Fe3Co3Pt4 (P3m1)

This crystal was modelled from Fe3Co3Pd4 (P3m1; itself made from Co by substitution) by replacing Pd by Pt.

Structure relaxed by r2SCAN in our DFT code. Relaxed separately: the hybrid HSE06 (our DFT code) and PBEsol (our DFT code).

Computing times, on virtual CPUs of a shared AMD EPYC server
Method | k-points | One run
r2SCAN (our DFT code) | 14×14×2 | 3.1 min on 2 CPUs
r2SCAN (VASP) | 14×14×2 | not given
PBEsol (our DFT code) | 14×14×2 | 2.8 min on 1 CPU
r2SCAN+rVV10 (our DFT code) | 14×14×2 | 2.7 min on 4 CPUs
HSE12s (our DFT code) | 13×13×2 | 1.9 min on 16 CPUs
HSE06 (our DFT code) | 13×13×2 | 1.9 min on 16 CPUs
PBEsol+DMFT (w2dynamics) | 16×16×2 | not given
One run is the wall time to compute the 10-atom cell from scratch, at fixed geometry with those k-points, plus any analysis of its bands, orbitals and charges, which differs between methods. DMFT's k-points and times are for primitive cells, which can have fewer atoms, and one run covers its bands and all the iterations of its loop.

A machine-learned potential finds that this structure, once disturbed, distorts and gains at least 11 meV per atom. r2SCAN tends to overstate a metal's moments. HSE06 tends to make a metal's bands too wide and its moments too large, so a GGA is often nearer to measurement. The density of states is a broadened average over interpolated bands, and can be 20% or more from the value at the Fermi level itself. The spins were started parallel, and another order may lie lower.

Formation energy (eV/atom): r2SCAN gives −0.030, HSE06 gives −0.207, PBEsol gives 0.045
Spin moment per atom (μB): r2SCAN gives 1.54, HSE06 gives 1.75, PBEsol gives 1.41
Volume per atom (Å³): r2SCAN gives 13.31, HSE06 gives 13.81, PBEsol gives 12.91
Density of states at E_F (states/eV per atom): r2SCAN gives 0.79, HSE06 gives 0.33, PBEsol gives 1.03

It has no band gap in r2SCAN, and the states at the Fermi level are mainly Fe d, Pt d and Co d. It has none in HSE12s or HSE06 either. Dynamical mean-field theory (PBEsol+DMFT in w2dynamics; U = 7.3 eV and J = 0.88 eV on Co d; U = 6.6 eV and J = 0.82 eV on Fe d) describes the paramagnet at 600 K. Such results depend on U and J. The paramagnet is a bad metal, in which d electrons of Fe scatter too strongly to form quasiparticles, so it has no mass enhancement. It has unscreened d moments of up to 2.4 μB.

At 0 K, the machine-learned potential MACE-MPA-0 finds no imaginary vibration at the zone centre.

data_Fe3Co3Pt4
_symmetry_space_group_name_H-M 'P3m1'
_symmetry_Int_Tables_number 156
_cell_length_a 2.678
_cell_length_b 2.678
_cell_length_c 21.425
_cell_angle_alpha 90
_cell_angle_beta 90
_cell_angle_gamma 120
loop_
_atom_site_label
_atom_site_fract_x
_atom_site_fract_y
_atom_site_fract_z
Fe1 0.3333 0.6667 0.2409
Fe2 0.6667 0.3333 0.3394
Fe3 0.6667 0.3333 0.7713
Co1 0.3333 0.6667 0.0364
Co2 0.3333 0.6667 0.8577
Co3 0.6667 0.3333 0.9503
Pt1 0.6667 0.3333 0.1383
Pt2 0.3333 0.6667 0.4387
Pt3 0.6667 0.3333 0.5553
Pt4 0.3333 0.6667 0.6716